Relaxed structures: La3ZnN

In La3ZnN, a fraction x of the Zn atoms was replaced by Mn. Every composition used one cell of 10 atoms with 2 of these sites, and the atoms and the lattice relaxed.

La3ZnN (P4/mmm), relaxed in LDA (VASP):
{"group": "P4/mmm", "cell": {"a": 3.744, "c": 8.082}, "sites": [["La", "1a", 0, 0, 0], ["La", "2h", 0.5, 0.5, 0.2911], ["N", "1c", 0.5, 0.5, 0], ["Zn", "1b", 0, 0, 0.5]]}

La3ZnN (P4/mmm), relaxed in HSE06 (our DFT code):
{"group": "P4/mmm", "cell": {"a": 3.84, "c": 8.399}, "sites": [["La", "1a", 0, 0, 0], ["La", "2h", 0.5, 0.5, 0.2863], ["N", "1c", 0.5, 0.5, 0], ["Zn", "1b", 0, 0, 0.5]]}

La3ZnN (P4/mmm), relaxed in HSE03 (our DFT code):
{"group": "P4/mmm", "cell": {"a": 3.841, "c": 8.412}, "sites": [["La", "1a", 0, 0, 0], ["La", "2h", 0.5, 0.5, 0.2856], ["N", "1c", 0.5, 0.5, 0], ["Zn", "1b", 0, 0, 0.5]]}

La6MnZnN2 (I4/mmm), spin-polarized, relaxed in LDA (VASP):
{"group": "I4/mmm", "cell": {"a": 5.284, "c": 15.933}, "sites": [["La", "4e", 0, 0, 0.2474], ["La", "8g", 0, 0.5, 0.1015], ["Mn", "2a", 0, 0, 0], ["N", "4d", 0, 0.5, 0.25], ["Zn", "2b", 0, 0, 0.5]]}

La6MnZnN2 (I4/mmm), spin-polarized, relaxed in r2SCAN (our DFT code) (doubtful):
{"group": "I4/mmm", "cell": {"a": 5.484, "c": 16.659}, "sites": [["La", "4e", 0, 0, 0.2483], ["La", "8g", 0, 0.5, 0.1056], ["Mn", "2a", 0, 0, 0], ["N", "4d", 0, 0.5, 0.25], ["Zn", "2b", 0, 0, 0.5]]}

La6MnZnN2 (I4/mmm), spin-polarized, relaxed in HSE06 (our DFT code) (doubtful):
{"group": "I4/mmm", "cell": {"a": 5.501, "c": 16.891}, "sites": [["La", "4e", 0, 0, 0.2493], ["La", "8g", 0, 0.5, 0.1079], ["Mn", "2a", 0, 0, 0], ["N", "4d", 0, 0.5, 0.25], ["Zn", "2b", 0, 0, 0.5]]}

La6MnZnN2 (I4/mmm), spin-polarized, relaxed in HSE03 (our DFT code) (doubtful):
{"group": "I4/mmm", "cell": {"a": 5.495, "c": 16.911}, "sites": [["La", "4e", 0, 0, 0.2492], ["La", "8g", 0, 0.5, 0.1084], ["Mn", "2a", 0, 0, 0], ["N", "4d", 0, 0.5, 0.25], ["Zn", "2b", 0, 0, 0.5]]}

La3MnN (P4/mmm), spin-polarized, relaxed in PBEsol (our DFT code):
{"group": "P4/mmm", "cell": {"a": 3.755, "c": 8.038}, "sites": [["La", "1a", 0, 0, 0], ["La", "2h", 0.5, 0.5, 0.3003], ["Mn", "1b", 0, 0, 0.5], ["N", "1c", 0.5, 0.5, 0]]}

La3MnN (P4/mmm), spin-polarized, relaxed in r2SCAN (our DFT code) (doubtful):
{"group": "P4/mmm", "cell": {"a": 3.867, "c": 8.489}, "sites": [["La", "1a", 0, 0, 0], ["La", "2h", 0.5, 0.5, 0.2866], ["Mn", "1b", 0, 0, 0.5], ["N", "1c", 0.5, 0.5, 0]]}

La3MnN (P4/mmm), spin-polarized, relaxed in HSE06 (our DFT code) (doubtful):
{"group": "P4/mmm", "cell": {"a": 3.889, "c": 8.629}, "sites": [["La", "1a", 0, 0, 0], ["La", "2h", 0.5, 0.5, 0.2813], ["Mn", "1b", 0, 0, 0.5], ["N", "1c", 0.5, 0.5, 0]]}
